Relaxed structures: Zn4SSeTe2

One point defect at a time was put into Zn4SSeTe2: Te-on-S antisite; Se vacancy; S interstitial. The perfect cell has 32 atoms. Its lattice was held, and the atoms relaxed.

A neutral Te-on-S antisite in Zn4SSeTe2 (P-42m), 32-atom cell, relaxed in r2SCAN (VASP):
{"group": "I-42m", "cell": {"a": 11.667, "c": 11.601}, "sites": [["S", "2a", 0, 0, 0], ["S", "4c", 0, 0.5, 0], ["Se", "8i", 0.2457, 0.2457, 0.0008], ["Te", "2b", 0, 0, 0.5], ["Te", "16j", 0.0007, 0.2529, 0.7526], ["Zn", "8i", 0.1193, 0.1193, 0.8869], ["Zn", "8i", 0.134, 0.134, 0.3775], ["Zn", "16j", 0.1204, 0.379, 0.6112]]}

A neutral Se vacancy in Zn4SSeTe2 (P-42m), 32-atom cell, relaxed in r2SCAN (VASP):
{"group": "C2", "cell": {"a": 16.453, "b": 11.667, "c": 11.601, "beta": 134.84}, "sites": [["S", "4c", 0.241, 0.7598, 0.7369], ["S", "4c", 0.2472, 0.7432, 0.2478], ["Se", "2a", 0, 0.4996, 0], ["Se", "2b", 0, 0.0059, 0.5], ["Se", "2b", 0, 0.4962, 0.5], ["Te", "4c", 0.0031, 0.7448, 0.2516], ["Te", "4c", 0.0033, 0.2522, 0.2519], ["Te", "4c", 0.2314, 0.9897, 0.4623], ["Te", "4c", 0.2467, 0.9934, 0.0028], ["Zn", "4c", 0.081, 0.8741, 0.1514], ["Zn", "4c", 0.1159, 0.8734, 0.7305], ["Zn", "4c", 0.1296, 0.3644, 0.7348], ["Zn", "4c", 0.1302, 0.6213, 0.5138], ["Zn", "4c", 0.1311, 0.6239, 0.0146], ["Zn", "4c", 0.1349, 0.3813, 0.2542], ["Zn", "4c", 0.1358, 0.1245, 0.5189], ["Zn", "4c", 0.1615, 0.1632, 0.0264]]}

A neutral Se vacancy in Zn4SSeTe2 (P-42m), 32-atom cell, relaxed in PBEsol (Quantum ESPRESSO):
{"group": "C2", "cell": {"a": 16.348, "b": 11.59, "c": 11.53, "beta": 134.85}, "sites": [["S", "4c", 0.2406, 0.7599, 0.7358], ["S", "4c", 0.2464, 0.744, 0.2477], ["Se", "2a", 0, 0.4998, 0], ["Se", "2b", 0, 0.0063, 0.5], ["Se", "2b", 0, 0.4968, 0.5], ["Te", "4c", 0.0038, 0.2523, 0.2529], ["Te", "4c", 0.0043, 0.7457, 0.2515], ["Te", "4c", 0.2304, 0.9884, 0.4604], ["Te", "4c", 0.2469, 0.9927, 0.0026], ["Zn", "4c", 0.0826, 0.8752, 0.1518], ["Zn", "4c", 0.1156, 0.8728, 0.7299], ["Zn", "4c", 0.1294, 0.3642, 0.7343], ["Zn", "4c", 0.1306, 0.6215, 0.5143], ["Zn", "4c", 0.1314, 0.6241, 0.0148], ["Zn", "4c", 0.1351, 0.3813, 0.2539], ["Zn", "4c", 0.1362, 0.1242, 0.5194], ["Zn", "4c", 0.1608, 0.1624, 0.027]]}

A neutral S interstitial in Zn4SSeTe2 (P-42m), 32-atom cell, relaxed in r2SCAN (VASP):
{"group": "C2", "cell": {"a": 16.453, "b": 11.667, "c": 11.601, "beta": 134.84}, "sites": [["S", "2a", 0, 0.5012, 0], ["S", "2b", 0, 0.5016, 0.5], ["S", "2b", 0, 0.997, 0.5], ["S", "4c", 0.0832, 0.9784, 0.111], ["Se", "4c", 0.2305, 0.2386, 0.7272], ["Se", "4c", 0.2354, 0.7598, 0.7375], ["Te", "4c", 0.0013, 0.2449, 0.76], ["Te", "4c", 0.0029, 0.7598, 0.7629], ["Te", "4c", 0.2356, 0.5017, 0.479], ["Te", "4c", 0.2386, 0.5038, 0.9941], ["Zn", "4c", 0.1127, 0.6268, 0.7293], ["Zn", "4c", 0.1131, 0.3768, 0.4965], ["Zn", "4c", 0.1143, 0.1129, 0.7311], ["Zn", "4c", 0.1176, 0.6273, 0.2235], ["Zn", "4c", 0.1186, 0.8858, 0.4989], ["Zn", "4c", 0.1208, 0.3785, 0.0146], ["Zn", "4c", 0.1521, 0.1394, 0.2744], ["Zn", "4c", 0.1595, 0.8655, 0.0406]]}

A neutral S interstitial in Zn4SSeTe2 (P-42m), 32-atom cell, relaxed in PBEsol (Quantum ESPRESSO):
{"group": "C2", "cell": {"a": 16.348, "b": 11.59, "c": 11.53, "beta": 134.85}, "sites": [["S", "2a", 0, 0.5015, 0], ["S", "2b", 0, 0.5023, 0.5], ["S", "2b", 0, 0.9958, 0.5], ["S", "4c", 0.0822, 0.9736, 0.1178], ["Se", "4c", 0.2292, 0.2368, 0.7248], ["Se", "4c", 0.2354, 0.7609, 0.7386], ["Te", "4c", 0.0014, 0.2458, 0.7599], ["Te", "4c", 0.0038, 0.7607, 0.7649], ["Te", "4c", 0.2364, 0.5019, 0.4814], ["Te", "4c", 0.2396, 0.5046, 0.9933], ["Zn", "4c", 0.1118, 0.6276, 0.7282], ["Zn", "4c", 0.1127, 0.3771, 0.497], ["Zn", "4c", 0.1132, 0.1121, 0.73], ["Zn", "4c", 0.1176, 0.6272, 0.2238], ["Zn", "4c", 0.1188, 0.8855, 0.4987], ["Zn", "4c", 0.121, 0.3799, 0.0142], ["Zn", "4c", 0.1512, 0.1404, 0.271], ["Zn", "4c", 0.1605, 0.8659, 0.0454]]}
